Orthorhombic Al3In3P2As3Sb from first principles

This crystal was derived from In6P2As3Sb (Pmm2; itself made from In2PAs by substitution) by replacing 50% of the In by Al in an ordered pattern.

VASP relaxed the cell in r2SCAN, with PBE PAW potentials (Al, P, As, In_d, Sb), a 450 eV cutoff, Gaussian smearing of 0.02 eV. That geometry also served for the hybrid HSE06 (VASP). A copy was also relaxed with PBEsol (VASP).

Computing times, on virtual CPUs of a shared Intel Xeon server
Method | k-points | One run
r2SCAN (VASP) | 6×2×5 | 3.8 min on 2 CPUs
PBEsol (VASP) | 6×2×5 | 2.4 min on 1 CPU
SCAN+rVV10 (VASP) | 6×2×5 | 3.6 min on 8 CPUs
LAK (VASP) | 6×2×5 | 10 min on 1 CPU
CAM-B3LYP (VASP) | 4×1×3 | 6.9 min on 4 CPUs
HSE06 (VASP) | 4×1×3 | 3.3 min on 4 CPUs
One run is the wall time to compute the 12-atom cell from scratch, at fixed geometry with those k-points, plus any analysis of its bands, orbitals and charges, which differs between methods.

Spin-orbit coupling is left out of the properties listed below, though the crystal holds Sb. The formation energy's elemental references include orthorhombic P.

The crystal is orthorhombic (Pmm2). Its primitive cell in POSCAR format:
Al3In3P2As3Sb
1.0
4.162 0 0
0 12.5248 0
0 0 5.8882
P As Al In Sb
2 3 3 3 1
Direct
0 0.84 0.5226
0 0.16 0.5226
0.5 0 0.977
0.5 0.3244 0.9787
0.5 0.6756 0.9787
0.5 0.8371 0.7359
0.5 0.1629 0.7359
0.5 0.5 0.7832
0 0 0.252
0 0.3173 0.2487
0 0.6827 0.2487
0 0.5 0.5161

At 0 K, PBEsol finds no imaginary vibration at the zone centre. Its r2SCAN energy of mixing from In6P2As3Sb and Al6P2As3Sb in the Pmm2 structure is +17 meV/atom.

Method | Band gap (eV) | Formation energy (eV/atom) | Volume per atom (Å³) | Bulk modulus (GPa)
r2SCAN | 1.00 | −0.445 | 25.58 | 67
HSE06 | 1.29 | n/a | n/a | n/a
PBEsol | 0.49 | −0.269 | 25.41 | 64

In r2SCAN the gap is nearly direct; the valence edge is mainly Sb p and As p. CAM-B3LYP typically makes a semiconductor's gap 2.5 eV too wide. The hybrid CAM-B3LYP in the program VASP disagrees on the band gap, giving 3.71 eV. The tight-binding model GFN1-xTB has no result, as it failed a test of convergence.